Crystal record: Cr2FeGaN (P4/mmm)

The starting structure is a calculated one from the Alexandria database (agm001644827).

Structure relaxed by PBEsol in the program VASP. Also run on that structure: the hybrid HSE06 (our DFT code). Relaxed separately: the machine-learned potential MACE-MPA-0.

Computing times, on virtual CPUs of a shared Intel Xeon server
Method | k-points | One run
PBEsol (VASP) | 10×10×10 | not given
rMS-RPBEl (VASP) | 10×10×10 | not given
r2SCAN (our DFT code) | 10×10×10 | 58 s on 1 CPU
HSE06 (our DFT code) | 8×8×8 | 69 s on 6 CPUs
MACE-MPA-0 | n/a | under 1 s on 1 CPU
PBEsol+DMFT (w2dynamics) | 16×16×16 | not given
One run is the wall time to compute the 5-atom cell from scratch, at fixed geometry with those k-points, plus any analysis of its bands, orbitals and charges, which differs between methods. DMFT's k-points and times are for primitive cells, which can have fewer atoms, and one run covers its bands and all the iterations of its loop.

The anisotropy is the energy with the spins across an axis, as a mean over such directions, less that with them along it. Here that axis is the crystal's main axis of symmetry. It is the spin-orbit part alone, with no dipolar or shape energy, for a perfectly ordered crystal at 0 K, from the magnetic force theorem on a finer k-mesh than the one listed (in the first method, 17×17×17). In tests on 17 metals, PBEsol gave the measured sign for 16, but came within a factor of two for only 10. HSE06 tends to make a metal's bands too wide and its moments too large, so a GGA is often nearer to measurement. Bulk Cr2FeGaN was computed with parallel spins. At its relaxed geometry under PBEsol, the lower of two antiparallel starts ends within 15 meV per magnetic atom, so the true order is left open.

data_Cr2FeGaN
_symmetry_space_group_name_H-M 'P4/mmm'
_symmetry_Int_Tables_number 123
_cell_length_a 3.763
_cell_length_b 3.763
_cell_length_c 3.743
_cell_angle_alpha 90
_cell_angle_beta 90
_cell_angle_gamma 90
loop_
_atom_site_label
_atom_site_fract_x
_atom_site_fract_y
_atom_site_fract_z
N1 0 0 0.5
Cr1 0 0.5 0.5
Fe1 0 0 0
Ga1 0.5 0.5 0

At 0 K, PBEsol finds no imaginary vibration at the zone centre, though MACE-MPA-0 finds a vibration that is very soft or unstable.

Method | Formation energy (eV/atom) | Spin moment per atom (μB) | Volume per atom (Å³) | Magnetocrystalline anisotropy (positive for an easy axis), in meV/atom
PBEsol | −0.365 | 0.28 | 10.60 | 0.009
HSE06 | n/a | 1.59 | n/a | n/a
MACE-MPA-0 | −0.240 | n/a | 10.98 | n/a

It has no band gap in PBEsol, and the states at the Fermi level are mainly Cr d and Fe d. It has none in HSE06 either. Dynamical mean-field theory (PBEsol+DMFT in w2dynamics; U = 5.7 eV and J = 0.7 eV on Cr d; U = 7.2 eV and J = 0.82 eV on Fe d; a static U of 6 eV on N p) describes the paramagnet at 600 K. Such results depend on U and J, and some true Mott insulators stay metals. The paramagnet is a metal whose quasiparticles are damped, so its mass enhancement is rough. It has a mass enhancement of 2.5 and unscreened d moments of up to 1.1 μB.